Crystal record: K2NaLiPbO4 (Cm)

K2NaLiPbO4 was modelled from K2Li2PbO4 (C2/m) by replacing 50% of the Li by Na in an ordered pattern.

HSE06: hybrid DFT (VASP), gave the structure
r2SCAN: meta-GGA DFT (VASP), relaxed for itself
SevenNet-l3i5: machine-learned potential, relaxed for itself
HSE12: hybrid DFT (VASP), at the HSE06 geometry

Computing times, on virtual CPUs of a shared AMD EPYC server
Method | k-points | One run
HSE06 (VASP) | 4×4×2 | 6.8 min on 16 CPUs
r2SCAN (VASP) | 8×8×5 | 3.2 min on 6 CPUs
mBJ (VASP) | 8×8×5 | 17 min on 4 CPUs
mTASK (VASP) | 8×8×5 | 17 min on 4 CPUs
HSE12 (VASP) | 4×4×3 | 5.5 min on 16 CPUs
SevenNet-l3i5 | n/a | under 1 s on 1 CPU
One run is the wall time to compute the 9-atom cell from scratch, at fixed geometry with those k-points, plus any analysis of its bands, orbitals and charges, which differs between methods. Semilocal runs correct the energies, forces and stresses of HSE06 (VASP) for a coarse k-mesh, and a single run's time leaves them out.

Spin-orbit coupling is left out of the properties listed below, though the crystal holds Pb. HSE12 is a refit of the screened hybrid HSE06, with more exact exchange. The HSE06 k-mesh is coarse, which can put its gap about 0.1 eV off.

The crystal is monoclinic (Cm). Its primitive cell in fractional coordinates:
a, b, c = 3.443, 6.78, 6.581 Å; α, β, γ = 112.08°, 90°, 104.71°
Na 0.6964 0.3927 0.0068
Li 0.3409 0.6818 0.9447
O 0.8184 0.6368 0.8388
O 0.1766 0.3533 0.1956
O 0.5117 0.0234 0.7932
O 0.4725 0.945 0.2039
K 0.8566 0.7131 0.4598
K 0.1229 0.2457 0.5448
Pb 0.0041 0.0082 0.0123

Li has 3 O at 1.84 to 1.90 Å; Pb has 6 O at 2.11 to 2.27 Å.

Property | HSE06 | r2SCAN | SevenNet-l3i5 | HSE12
Band gap (eV) | 2.74 | 1.66 | n/a | 3.09
Formation energy (eV/atom) | −1.290 | −1.478 | −1.296 | n/a
Volume per atom (Å³) | 15.21 | 15.08 | 15.87 | n/a
Harmonic-mean electron mass (m_e) | n/a | 0.445 | n/a | n/a

In HSE06 the gap is nearly direct; the valence edge is mainly O p.

At 0 K, SevenNet-l3i5 finds a vibration that is very soft or unstable.